Crystal record: ScGa4N5 (I4/m)

This crystal was built from ScIn4N5 (I4/m; itself made from InN by substitution) by replacing In by Ga.

Method
Our DFT code relaxed the cell in HSE06, with our DFT code's soft PAW datasets, plane waves to 420 eV, Gaussian smearing of 0.02 eV. That geometry also served for RPA@r2SCAN (VASP). A copy was also relaxed with r2SCAN (our DFT code).

Computing times, on virtual CPUs of a shared Intel Xeon server
Method | k-points | One run
HSE06 (our DFT code) | 6×6×6 | 2.5 min on 2 CPUs
r2SCAN (our DFT code) | 6×6×6 | 74 s on 1 CPU
mBJ (VASP) | 6×6×6 | not given
TASK (VASP) | 6×6×6 | not given
RPA@r2SCAN (VASP) | n/a | not given
One run is the wall time to compute the 10-atom cell from scratch, at fixed geometry with those k-points, plus any analysis of its bands, orbitals and charges, which differs between methods. The RPA's time for a cell covers about twenty starts of its program, on the primitive cell and several k-meshes, which count as one run.

The RPA's numerical error is about 5 meV per atom in a crystal with a clear gap and 15 in one without, or at times three times that, so it doesn't resolve smaller differences.

Structure
data_ScGa4N5
_symmetry_space_group_name_H-M 'I4/m'
_symmetry_Int_Tables_number 87
_cell_length_a 6.701
_cell_length_b 6.701
_cell_length_c 4.353
_cell_angle_alpha 90
_cell_angle_beta 90
_cell_angle_gamma 90
loop_
_atom_site_label
_atom_site_fract_x
_atom_site_fract_y
_atom_site_fract_z
N1 0.3093 0.1072 0
N2 0 0 0.5
Sc1 0 0 0
Ga1 0.1992 0.402 0

Sc has 6 N at 2.18 to 2.19 Å; Ga has 6 N at 2.03 to 2.18 Å.

Stability
At 0 K, HSE06 finds no imaginary vibration at the zone centre, though r2SCAN finds a vibration that is very soft or unstable.

Properties
Property | Method and value
Band gap (eV) | HSE06 gives 2.83, r2SCAN gives 2.05
Formation energy (eV/atom) | HSE06 gives −0.464, r2SCAN gives −0.561, RPA@r2SCAN gives −0.527
Volume per atom (Å³) | HSE06 gives 9.77, r2SCAN gives 9.84
Harmonic-mean electron mass (m_e) | r2SCAN gives 0.301

In HSE06 the gap is indirect. Local-orbital LDA in the program SIESTA disagrees on the band gap, giving 1.31 eV.